Relaxed structures: ZrVI6

Hydrostatic pressure was applied to ZrVI6. The atoms and the lattice relaxed at each pressure.

ZrVI6 (P-31m), spin-polarized, not the ground state, relaxed in LDA (GPAW):
{"group": "P-31m", "cell": {"a": 6.96, "c": 6.44}, "sites": [["I", "6k", 0, 0.3259, 0.2605], ["V", "1b", 0, 0, 0.5], ["Zr", "1a", 0, 0, 0]]}

ZrVI6 (P-31m), spin-polarized, not the ground state, relaxed in HSE06+D3(BJ) (VASP):
{"group": "P-31m", "cell": {"a": 6.977, "c": 6.634}, "sites": [["I", "6k", 0, 0.3272, 0.2533], ["V", "1b", 0, 0, 0.5], ["Zr", "1a", 0, 0, 0]]}

ZrVI6 (P-31m), at 2 GPa, spin-polarized, not the ground state, relaxed in r2SCAN+D3(BJ) (our DFT code):
{"group": "P-31m", "cell": {"a": 6.902, "c": 6.593}, "sites": [["I", "6k", 0, 0.3318, 0.2551], ["V", "1b", 0, 0, 0.5], ["Zr", "1a", 0, 0, 0]]}

ZrVI6 (P-31m), at 2 GPa, spin-polarized, not the ground state, relaxed in rVV10 (our DFT code):
{"group": "P-31m", "cell": {"a": 6.903, "c": 6.562}, "sites": [["I", "6k", 0, 0.3361, 0.2577], ["V", "1b", 0, 0, 0.5], ["Zr", "1a", 0, 0, 0]]}

ZrVI6 (P-31m), at 2 GPa, spin-polarized, not the ground state, relaxed in LDA (GPAW):
{"group": "P-31m", "cell": {"a": 6.725, "c": 6.31}, "sites": [["I", "6k", 0, 0.3375, 0.2605], ["V", "1b", 0, 0, 0.5], ["Zr", "1a", 0, 0, 0]]}

ZrVI6 (P-31m), at 2 GPa, spin-polarized, not the ground state, relaxed in HSE06+D3(BJ) (VASP):
{"group": "P-31m", "cell": {"a": 6.746, "c": 6.487}, "sites": [["I", "6k", 0, 0.3378, 0.2546], ["V", "1b", 0, 0, 0.5], ["Zr", "1a", 0, 0, 0]]}

ZrVI6 (P-31m), at 4 GPa, spin-polarized, not the ground state, relaxed in r2SCAN+D3(BJ) (our DFT code):
{"group": "P-31m", "cell": {"a": 6.742, "c": 6.482}, "sites": [["I", "6k", 0, 0.339, 0.2559], ["V", "1b", 0, 0, 0.5], ["Zr", "1a", 0, 0, 0]]}

ZrVI6 (P-31m), at 4 GPa, spin-polarized, not the ground state, relaxed in rVV10 (our DFT code):
{"group": "P-31m", "cell": {"a": 6.77, "c": 6.428}, "sites": [["I", "6k", 0, 0.3424, 0.2583], ["V", "1b", 0, 0, 0.5], ["Zr", "1a", 0, 0, 0]]}

ZrVI6 (P-31m), at 4 GPa, spin-polarized, not the ground state, relaxed in LDA (GPAW):
{"group": "P-31m", "cell": {"a": 6.594, "c": 6.212}, "sites": [["I", "6k", 0, 0.3439, 0.2605], ["V", "1b", 0, 0, 0.5], ["Zr", "1a", 0, 0, 0]]}

ZrVI6 (P-31m), at 4 GPa, spin-polarized, not the ground state, relaxed in HSE06+D3(BJ) (VASP):
{"group": "P-31m", "cell": {"a": 6.608, "c": 6.379}, "sites": [["I", "6k", 0, 0.344, 0.2554], ["V", "1b", 0, 0, 0.5], ["Zr", "1a", 0, 0, 0]]}

ZrVI6 (P-31m), at 8 GPa, spin-polarized, not the ground state, relaxed in r2SCAN+D3(BJ) (our DFT code):
{"group": "P-31m", "cell": {"a": 6.543, "c": 6.314}, "sites": [["I", "6k", 0, 0.3477, 0.2568], ["V", "1b", 0, 0, 0.5], ["Zr", "1a", 0, 0, 0]]}

ZrVI6 (P-31m), at 8 GPa, spin-polarized, not the ground state, relaxed in rVV10 (our DFT code):
{"group": "P-31m", "cell": {"a": 6.589, "c": 6.254}, "sites": [["I", "6k", 0, 0.3506, 0.2586], ["V", "1b", 0, 0, 0.5], ["Zr", "1a", 0, 0, 0]]}

ZrVI6 (P-31m), at 8 GPa, spin-polarized, not the ground state, relaxed in LDA (GPAW) (doubtful):
{"group": "P-31m", "cell": {"a": 6.432, "c": 6.014}, "sites": [["I", "6k", 0, 0.3525, 0.2609], ["V", "1b", 0, 0, 0.5], ["Zr", "1a", 0, 0, 0]]}

ZrVI6 (P-31m), at 8 GPa, spin-polarized, not the ground state, relaxed in HSE06+D3(BJ) (VASP):
{"group": "P-31m", "cell": {"a": 6.428, "c": 6.218}, "sites": [["I", "6k", 0, 0.352, 0.2564], ["V", "1b", 0, 0, 0.5], ["Zr", "1a", 0, 0, 0]]}
